Computed properties of YInS2 (R3m)

This crystal was modelled from ScInS2 (R3m) by replacing Sc by Y.

Method
HSE06: hybrid DFT (VASP), gave the structure
r2SCAN: meta-GGA DFT (VASP), relaxed for itself
PBEsol+SOC: plane-wave DFT (GPAW), at the HSE06 geometry
MACE-MPA-0: machine-learned potential, relaxed for itself

Computing times, on virtual CPUs of a shared Intel Xeon server
Method | k-points | One run
HSE06 (VASP) | 4×4×4 | not given
r2SCAN (VASP) | 9×9×9 | not given
PBEsol+SOC (GPAW) | 9×9×9 | 6.7 min on 2 CPUs
SCAN (GPAW) | 9×9×9 | 18 min on 2 CPUs
TASK (GPAW) | 9×9×9 | 10 min on 2 CPUs
r2SCANh (VASP) | 5×5×5 | not given
MACE-MPA-0 | n/a | under 1 s on 1 CPU
One run is the wall time to compute the 4-atom cell from scratch, at fixed geometry with those k-points, plus any analysis of its bands, orbitals and charges, which differs between methods. Semilocal runs correct the energies, forces and stresses of HSE06 (VASP) for a coarse k-mesh, and a single run's time leaves them out.

The formation energy's elemental references include the S8 molecule. The HSE06 k-mesh is coarse, which can put its gap about 0.05 eV off.

Structure
The crystal is trigonal (R3m). Its primitive cell in extended XYZ format, in Å:
4
Lattice="-3.9675 0 0 1.9838 -3.436 0 1.9838 1.1453 7.6099" pbc="T T T"
S 1.984 -1.145 6.145
S -1.984 -1.145 1.55
Y 0 -2.291 7.604
In 0 -2.291 3.688

Y has 6 S at 2.72 to 2.77 Å; In has 6 S at 3.13 to 3.36 Å.

Stability
At 0 K, PBEsol in the program Quantum ESPRESSO finds no imaginary vibration at the zone centre.

Properties
Band gap (eV): HSE06 gives 1.58, r2SCAN gives 1.25, PBEsol+SOC gives 0.85
Formation energy (eV/atom): HSE06 gives −1.541, r2SCAN gives −1.622, MACE-MPA-0 gives −1.400
Volume per atom (Å³): HSE06 gives 25.93, r2SCAN gives 25.98, MACE-MPA-0 gives 26.25
Bulk modulus (GPa): MACE-MPA-0 gives 29
Harmonic-mean electron mass (m_e): r2SCAN gives 0.579
Harmonic-mean hole mass (m_e): r2SCAN gives 0.35

In HSE06 the gap is indirect; the valence edge is mainly S p and In s. PBEsol in the program Quantum ESPRESSO disagrees on the harmonic-mean electron mass, giving 0.394 m_e.